Computed properties of MgCdHg4O6 (P3m1)

This crystal was built from MgCdZn4O6 (P3m1; itself made from ZnO by substitution) by replacing Zn by Hg.

Method
Structure relaxed by PBEsol in the program VASP. Also run on that structure: the hybrid B3LYP (VASP). Relaxed separately: the machine-learned potential MACE-MPA-0.

Computing times, on virtual CPUs of a shared server
Method | k-points | One run
PBEsol (VASP) | 9×9×2 | not given
TPSS (Quantum ESPRESSO) | 9×9×2 | 20 min on 8 CPUs
B3LYP (VASP) | 5×5×1 | not given
MACE-MPA-0 | n/a | under 1 s on 1 CPU
One run is the wall time to compute the 12-atom cell from scratch, at fixed geometry with those k-points, plus any analysis of its bands, orbitals and charges, which differs between methods.

Spin-orbit coupling is left out of the properties listed below, though the crystal holds Hg. A review of the runs doubts the band gap from B3LYP (VASP), as the k-mesh, or the interpolation on it, may be too coarse.

Structure
data_MgCdHg4O6
_symmetry_space_group_name_H-M 'P3m1'
_symmetry_Int_Tables_number 156
_cell_length_a 3.53
_cell_length_b 3.53
_cell_length_c 18.165
_cell_angle_alpha 90
_cell_angle_beta 90
_cell_angle_gamma 120
loop_
_atom_site_label
_atom_site_fract_x
_atom_site_fract_y
_atom_site_fract_z
O1 0.6667 0.3333 0.2892
O2 0.3333 0.6667 0.1143
O3 0.6667 0.3333 0.6418
O4 0.3333 0.6667 0.4641
O5 0.6667 0.3333 0.9512
O6 0.3333 0.6667 0.7755
Mg1 0.3333 0.6667 0.6688
Hg1 0.6667 0.3333 0.1683
Hg2 0.6667 0.3333 0.5193
Hg3 0.3333 0.6667 0.3432
Hg4 0.6667 0.3333 0.8296
Cd1 0.3333 0.6667 0.9953

Mg has 4 O at 1.94 to 2.10 Å; Cd has 4 O at 2.16 to 2.19 Å; Hg has 4 O at 2.19 to 2.27 Å.

Properties
Property | PBEsol | B3LYP | MACE-MPA-0
Band gap (eV) | 0.00 | 0.50 | n/a
Formation energy (eV/atom) | −0.745 | n/a | −0.828
Volume per atom (Å³) | 16.33 | n/a | 17.28

It has no band gap in PBEsol.

Stability
At 0 K, MACE-MPA-0 finds a vibration that is very soft or unstable.